Relaxed structures: BaAg2GeSSe3

In BaAg2GeSSe3, every Ag atom was replaced by Li, Na or K. Each began in the structure of BaAg2GeSSe3, and the atoms and the lattice relaxed within its symmetry.

BaAg2GeSSe3 (P1), relaxed in PBEsol (GPAW):
8
Lattice="6.3895 -0.004 0.0418 -1.1953 6.3222 -0.0304 -2.7517 -2.9994 4.9911" pbc="T T T"
Ag 0.037 0.074 0
Se 3.681 0.677 0.545
S 0.471 -0.163 2.408
Ge 2.707 -0.3 2.479
Ba -0.974 2.807 2.454
Se 2.207 3.756 2.479
Se -2.873 0.8 4.383
Ag -0.8 -0.617 4.793

BaLi2GeSSe3 (started in P1), relaxed in PBEsol (GPAW) (doubtful: it relaxed to a cell whose proportions differ from the given one's by over 8%):
{"group": "Cm", "cell": {"a": 8.203, "b": 9.824, "c": 6.319, "beta": 130.08}, "sites": [["Ba", "2a", 0.1893, 0, 0.4958], ["Ge", "2a", 0.1953, 0.5, 0.516], ["Li", "4b", 0.2027, 0.2584, 0.0012], ["S", "2a", 0.2214, 0.5, 0.8905], ["Se", "2a", 0.3326, 0, 0.1125], ["Se", "4b", 0.358, 0.3035, 0.5076]]}

BaLi2GeSSe3 (P1), relaxed in r2SCAN (VASP):
8
Lattice="6.3636 0.1214 0.1168 -1.0661 6.3536 -0.134 -2.7406 -3.1506 4.9325" pbc="T T T"
Li 4.999 6.119 0.012
Se 3.65 0.717 0.543
Ba -0.895 2.786 2.34
S 0.498 -0.155 2.419
Se 2.306 3.803 2.382
Ge 2.716 -0.288 2.464
Se -2.785 0.663 4.264
Li -0.384 -0.268 4.784

BaNa2GeSSe3 (P1), relaxed in HSE06 (VASP):
8
Lattice="6.4311 -0.1209 0.1214 -1.3188 6.367 -0.135 -2.6555 -3.0295 5.4023" pbc="T T T"
Na 5.034 6.156 -0.007
Se 3.583 0.481 0.705
Ba -1.11 2.785 2.569
Se 2.059 3.646 2.613
Ge 2.718 -0.459 2.696
S 0.509 -0.334 2.653
Se -2.921 0.67 4.563
Na -0.172 0.006 5.267

BaNa2GeSSe3 (started in P1), relaxed in PBEsol (GPAW) (doubtful: it relaxed to a cell whose proportions differ from the given one's by over 8%):
{"group": "Cm", "cell": {"a": 7.824, "b": 10.784, "c": 6.227, "beta": 128.18}, "sites": [["Ba", "2a", 0.1503, 0, 0.4925], ["Ge", "2a", 0.147, 0.5, 0.4864], ["Na", "4b", 0.2759, 0.245, 0.9983], ["S", "2a", 0.2972, 0, 0.1174], ["Se", "2a", 0.1692, 0.5, 0.8824], ["Se", "4b", 0.3103, 0.3105, 0.4961]]}

BaNa2GeSSe3 (P1), relaxed in r2SCAN (VASP):
8
Lattice="6.3721 -0.0796 0.1164 -1.2675 6.2707 -0.1332 -2.6546 -3.0029 5.4191" pbc="T T T"
Se 3.522 0.449 0.678
Ba -1.104 2.702 2.581
Se 2.043 3.545 2.618
Ge 2.664 -0.46 2.701
S 0.448 -0.325 2.658
Se -2.926 0.6 4.606
Na -0.088 0.104 5.289
Na -2.644 -2.974 5.415

BaK2GeSSe3 (P1), relaxed in PBEsol (GPAW):
8
Lattice="6.432 -0.2863 0.1063 -1.4832 6.2127 -0.1433 -2.5911 -2.879 5.8807" pbc="T T T"
K 0.342 0.46 0
Se 3.497 0.264 0.905
Ba -1.393 2.546 2.81
Se 1.725 3.211 2.824
Ge 2.592 -0.707 2.915
S 0.358 -0.569 2.876
Se 3.423 0.328 4.921
K 0.242 0.531 5.727

BaK2GeSSe3 (P1), relaxed in r2SCAN (VASP):
8
Lattice="6.4967 -0.2986 0.1142 -1.5058 6.3103 -0.1385 -2.6071 -2.9122 5.9586" pbc="T T T"
K 0.334 0.448 0.004
Se 3.53 0.257 0.956
Ba -1.411 2.604 2.844
S 0.407 -0.583 2.921
Se 1.736 3.306 2.874
Ge 2.627 -0.715 2.961
Se 3.457 0.323 4.963
K 0.232 0.534 5.805

BaK2GeSSe3 (P1), held on the lattice of BaAg2GeSSe3, relaxed in HSE06 (VASP):
8
Lattice="6.4884 -0.0075 0.0064 -1.2173 6.4313 -0.0096 -2.821 -3.0379 5.0731" pbc="T T T"
K 0.522 0.731 0.027
Se 3.489 0.381 0.617
S 0.266 -0.685 2.497
Ge 2.489 -0.699 2.483
Ba -1.378 2.638 2.471
Se 1.779 3.414 2.469
Se 3.37 0.497 4.338
K 0.363 0.911 4.924

BaK2GeSSe3 (P1), held on the lattice of BaAg2GeSSe3, relaxed in PBEsol (GPAW):
8
Lattice="6.3905 -0.0043 0.0406 -1.1959 6.3209 -0.0303 -2.7529 -2.9988 4.9926" pbc="T T T"
K 0.514 0.691 0.009
Se 3.446 0.414 0.587
Ba -1.336 2.555 2.419
Se 1.766 3.301 2.42
S 0.207 -0.662 2.481
Ge 2.455 -0.685 2.465
Se 3.373 0.491 4.337
K 0.419 0.921 4.866

BaK2GeSSe3 (P1), held on the lattice of BaAg2GeSSe3, relaxed in r2SCAN (VASP):
8
Lattice="6.4725 -0.0158 0.0117 -1.2226 6.4111 -0.0037 -2.806 -3.0186 5.0692" pbc="T T T"
K 0.523 0.718 0.019
Se 3.485 0.387 0.613
S 0.249 -0.671 2.502
Ge 2.48 -0.692 2.487
Ba -1.371 2.617 2.469
Se 1.77 3.393 2.473
Se 3.372 0.498 4.354
K 0.371 0.921 4.932
